Relaxed structures: SrLaCu2Ga12

In SrLaCu2Ga12, every Ga atom was replaced by Al, Ge, In or Sn. Each began in the structure of SrLaCu2Ga12, and the atoms and the lattice relaxed within its symmetry.

SrLaCu2Al12 (I4/mmm), relaxed in PBEsol (Quantum ESPRESSO):
{"group": "I4/mmm", "cell": {"a": 6.097, "c": 16.407}, "sites": [["Al", "8g", 0, 0.5, 0.0766], ["Al", "16m", 0.2492, 0.2492, 0.3317], ["Cu", "4e", 0, 0, 0.2493], ["La", "2a", 0, 0, 0], ["Sr", "2b", 0, 0, 0.5]]}

SrLaCu2Ge12 (I4/mmm), unstable to distortion according to a learned potential, relaxed in PBEsol (Quantum ESPRESSO):
{"group": "I4/mmm", "cell": {"a": 6.831, "c": 13.74}, "sites": [["Cu", "4e", 0, 0, 0.2477], ["Ge", "8g", 0, 0.5, 0.0904], ["Ge", "16m", 0.2457, 0.2457, 0.1597], ["La", "2a", 0, 0, 0], ["Sr", "2b", 0, 0, 0.5]]}

SrLaCu2In12 (I4/mmm), relaxed in PBEsol (Quantum ESPRESSO):
{"group": "I4/mmm", "cell": {"a": 6.642, "c": 17.736}, "sites": [["Cu", "4e", 0, 0, 0.2494], ["In", "8g", 0, 0.5, 0.0754], ["In", "16m", 0.2496, 0.2496, 0.3319], ["La", "2a", 0, 0, 0], ["Sr", "2b", 0, 0, 0.5]]}

SrLaCu2Sn12 (I4/mmm), unstable to distortion according to a learned potential, relaxed in PBEsol (Quantum ESPRESSO):
{"group": "I4/mmm", "cell": {"a": 6.454, "c": 20.715}, "sites": [["Cu", "4e", 0, 0, 0.2492], ["La", "2a", 0, 0, 0], ["Sn", "8g", 0, 0.5, 0.0709], ["Sn", "16m", 0.2497, 0.2497, 0.3281], ["Sr", "2b", 0, 0, 0.5]]}

SrLaCu2Al12 (I4/mmm), held on the lattice of SrLaCu2Ga12, relaxed in r2SCAN (VASP):
{"group": "I4/mmm", "cell": {"a": 6.226, "c": 15.466}, "sites": [["Al", "8g", 0, 0.5, 0.079], ["Al", "16m", 0.2485, 0.2485, 0.3329], ["Cu", "4e", 0, 0, 0.2483], ["La", "2a", 0, 0, 0], ["Sr", "2b", 0, 0, 0.5]]}

SrLaCu2Al12 (I4/mmm), held on the lattice of SrLaCu2Ga12, relaxed in PBEsol (Quantum ESPRESSO):
{"group": "I4/mmm", "cell": {"a": 6.171, "c": 15.426}, "sites": [["Al", "8g", 0, 0.5, 0.0784], ["Al", "16m", 0.2486, 0.2486, 0.333], ["Cu", "4e", 0, 0, 0.2483], ["La", "2a", 0, 0, 0], ["Sr", "2b", 0, 0, 0.5]]}
